Relaxed structures: CaPtH4

In CaPtH4, a fraction x of the Pt atoms was replaced by Pd. Every composition used one cell of 12 atoms with 2 of these sites, and the atoms and the lattice relaxed.

CaPtH4 (Immm), relaxed in AM05 (VASP):
{"group": "Immm", "cell": {"a": 3.871, "b": 4.76, "c": 6.837}, "sites": [["Ca", "2a", 0, 0, 0], ["H", "8l", 0, 0.2484, 0.3334], ["Pt", "2c", 0, 0, 0.5]]}

CaPtH4 (started in Immm), relaxed in TPSS (VASP):
{"group": "C2/m", "cell": {"a": 7.869, "b": 4.8, "c": 3.902, "beta": 119.69}, "sites": [["Ca", "2a", 0, 0, 0], ["H", "8j", 0.1665, 0.2503, 0.6667], ["Pt", "2d", 0, 0.5, 0.5]]}

Ca2PdPtH8 (C2/m), relaxed in PBEsol (our DFT code):
{"group": "C2/m", "cell": {"a": 7.784, "b": 4.789, "c": 7.649, "beta": 119.38}, "sites": [["Ca", "4i", 0.0022, 0, 0.7519], ["H", "8j", 0.1654, 0.2518, 0.0828], ["H", "8j", 0.1677, 0.2524, 0.5838], ["Pd", "2b", 0, 0.5, 0], ["Pt", "2d", 0, 0.5, 0.5]]}

Ca2PdPtH8 (C2/m), relaxed in AM05 (VASP):
{"group": "C2/m", "cell": {"a": 7.812, "b": 4.799, "c": 7.687, "beta": 119.41}, "sites": [["Ca", "4i", 0.0023, 0, 0.7519], ["H", "8j", 0.1648, 0.2524, 0.0825], ["H", "8j", 0.1671, 0.2531, 0.5835], ["Pd", "2b", 0, 0.5, 0], ["Pt", "2d", 0, 0.5, 0.5]]}

Ca2PdPtH8 (C2/m), relaxed in TPSS (VASP):
{"group": "C2/m", "cell": {"a": 7.835, "b": 4.839, "c": 7.738, "beta": 119.56}, "sites": [["Ca", "4i", 0.0022, 0, 0.7522], ["H", "8j", 0.1649, 0.2507, 0.0828], ["H", "8j", 0.1666, 0.2517, 0.5829], ["Pd", "2b", 0, 0.5, 0], ["Pt", "2d", 0, 0.5, 0.5]]}

CaPdH4 (Immm), relaxed in r2SCAN (our DFT code):
{"group": "Immm", "cell": {"a": 3.859, "b": 4.883, "c": 6.847}, "sites": [["Ca", "2a", 0, 0, 0], ["H", "8l", 0, 0.2425, 0.3368], ["Pd", "2c", 0, 0, 0.5]]}

CaPdH4 (Immm), relaxed in PBEsol (our DFT code):
{"group": "Immm", "cell": {"a": 3.804, "b": 4.825, "c": 6.743}, "sites": [["Ca", "2a", 0, 0, 0], ["H", "8l", 0, 0.2471, 0.334], ["Pd", "2c", 0, 0, 0.5]]}

CaPdH4 (started in Immm), relaxed in AM05 (VASP):
{"group": "C2/m", "cell": {"a": 7.768, "b": 4.838, "c": 3.822, "beta": 119.46}, "sites": [["Ca", "2a", 0, 0, 0], ["H", "8j", 0.1653, 0.2536, 0.6654], ["Pd", "2d", 0, 0.5, 0.5]]}

CaPdH4 (started in Immm), relaxed in TPSS (VASP):
{"group": "C2/m", "cell": {"a": 7.796, "b": 4.877, "c": 3.844, "beta": 119.53}, "sites": [["Ca", "2a", 0, 0, 0], ["H", "8j", 0.1652, 0.2517, 0.6653], ["Pd", "2d", 0, 0.5, 0.5]]}
